Relaxed structures: Rh8Pd

Films of Rh8Pd were cut with (100) or (110) faces. Each has the bulk's composition, and bare surfaces. Indices refer to the conventional cell of the ordered crystal (I4/mmm). On the cubic axes of the simpler crystal in which Rh and Pd aren't told apart, (100) is of the type {110} and (110) is of the type {100}. The in-plane lattice was held at the bulk's, and all atoms relaxed.

The (100) surface of Rh8Pd (I4/mmm), 8.0 Å film, relaxed in r2SCAN:
18
Lattice="8.0906 0 0 0 3.8081 0 0 0 19.7475" pbc="T T F"
Rh 0 0 6.642
Rh 2.646 0 6.645
Rh 5.445 0 6.645
Rh 1.337 1.904 7.842
Pd 4.045 1.904 7.843
Rh 6.754 1.904 7.842
Rh 0 0 9.165
Rh 2.675 0 9.208
Rh 5.415 0 9.208
Rh 1.37 1.904 10.54
Rh 6.72 1.904 10.54
Rh 4.045 1.904 10.582
Pd 0 0 11.904
Rh 2.709 0 11.905
Rh 5.382 0 11.905
Rh 1.4 1.904 13.103
Rh 4.045 1.904 13.105
Rh 6.691 1.904 13.103

The (100) surface of Rh8Pd (I4/mmm), 8.0 Å film, relaxed in PBEsol:
18
Lattice="8.0441 0 0 0 3.7887 0 0 0 19.7475" pbc="T T F"
Rh 0 0 6.653
Rh 2.639 0 6.655
Rh 5.405 0 6.655
Rh 1.327 1.894 7.854
Pd 4.022 1.894 7.852
Rh 6.717 1.894 7.854
Rh 0 0 9.175
Rh 2.663 0 9.217
Rh 5.381 0 9.217
Rh 1.359 1.894 10.53
Rh 6.685 1.894 10.53
Rh 4.022 1.894 10.573
Pd 0 0 11.896
Rh 2.695 0 11.894
Rh 5.349 0 11.894
Rh 1.383 1.894 13.093
Rh 4.022 1.894 13.095
Rh 6.661 1.894 13.093

The (110) surface of Rh8Pd (I4/mmm), 11.4 Å film, relaxed in r2SCAN:
18
Lattice="6.0295 0.0012 0 -1.2033 3.613 0 0 0 22.5424" pbc="T T F"
Rh 0 0 6.575
Rh 3.612 1.203 6.573
Rh 1.214 2.411 6.573
Rh 1.828 0.609 8.394
Pd -0.602 1.806 8.443
Rh 2.998 3.005 8.394
Rh 3.592 1.196 10.316
Rh 1.234 2.418 10.316
Rh 0 0 10.351
Rh 1.835 0.611 12.226
Rh -0.602 1.806 12.192
Rh 2.991 3.003 12.226
Pd 0 0 14.099
Rh 3.6 1.199 14.148
Rh 1.226 2.415 14.148
Rh 1.816 0.605 15.969
Rh -0.602 1.806 15.967
Rh 3.01 3.009 15.969

The (110) surface of Rh8Pd (I4/mmm), 11.4 Å film, relaxed in PBEsol:
18
Lattice="5.9952 0.0001 0 -1.1972 3.5945 0 0 0 22.5424" pbc="T T F"
Rh 0 0 6.599
Rh 3.591 1.196 6.597
Rh 1.207 2.399 6.597
Rh 1.818 0.605 8.412
Rh 2.98 2.989 8.412
Pd -0.599 1.797 8.451
Rh 3.576 1.191 10.324
Rh 1.222 2.404 10.324
Rh 0 0 10.352
Rh 1.821 0.606 12.219
Rh -0.599 1.797 12.19
Rh 2.977 2.988 12.219
Pd 0 0 14.091
Rh 3.579 1.192 14.13
Rh 1.219 2.403 14.13
Rh 1.805 0.601 15.945
Rh -0.599 1.797 15.943
Rh 2.993 2.993 15.945
